Computed properties of GaAlBN3 (Cmcm)

The starting structure is that of BN (P6_3/mmc), with 1/3 of the B replaced by Ga and 1/3 of the B replaced by Al in one ordered arrangement.

How was it computed?
VASP relaxed the cell in rev-vdW-DF2, with PBE PAW potentials (B, N, Al, Ga_d), a 520 eV cutoff, Gaussian smearing of 0.02 eV. That geometry also served for the hybrid PBE0@PBE (GPAW) and r2SCAN+rVV10 (VASP).

Computing times, on virtual CPUs of a shared server
Method | k-points | One run
rev-vdW-DF2 (VASP) | 8×8×5 | not given
r2SCAN+rVV10 (VASP) | 8×8×5 | not given
PBE0@PBE (GPAW) | 5×5×3 | 8.4 min on 4 CPUs
One run is the wall time to compute the 12-atom cell from scratch, at fixed geometry with those k-points, plus any analysis of its bands, orbitals and charges, which differs between methods.

A machine-learned potential finds that this structure, once disturbed, distorts and gains at least 187 meV per atom.

What does the calculation predict?
Property | Method and value
Band gap (eV) | rev-vdW-DF2 gives 2.35, PBE0@PBE gives 4.28, r2SCAN+rVV10 gives 2.76
Formation energy (eV/atom) | rev-vdW-DF2 gives −0.714
Volume per atom (Å³) | rev-vdW-DF2 gives 10.07
Harmonic-mean electron mass (m_e) | rev-vdW-DF2 gives 0.381, r2SCAN+rVV10 gives 0.369
Harmonic-mean hole mass (m_e) | rev-vdW-DF2 gives 0.94, r2SCAN+rVV10 gives 0.92

In rev-vdW-DF2 the gap is direct; the valence edge is mainly N p.

Where are the atoms?
data_GaAlBN3
_symmetry_space_group_name_H-M 'Cmcm'
_symmetry_Int_Tables_number 63
_cell_length_a 2.906
_cell_length_b 15.938
_cell_length_c 5.218
_cell_angle_alpha 90
_cell_angle_beta 90
_cell_angle_gamma 90
loop_
_atom_site_label
_atom_site_fract_x
_atom_site_fract_y
_atom_site_fract_z
B1 0 0.2839 0.25
N1 0 0.3752 0.25
N2 0 0.0546 0.25
N3 0 0.743 0.25
Al1 0 0.0588 0.75
Ga1 0 0.6264 0.25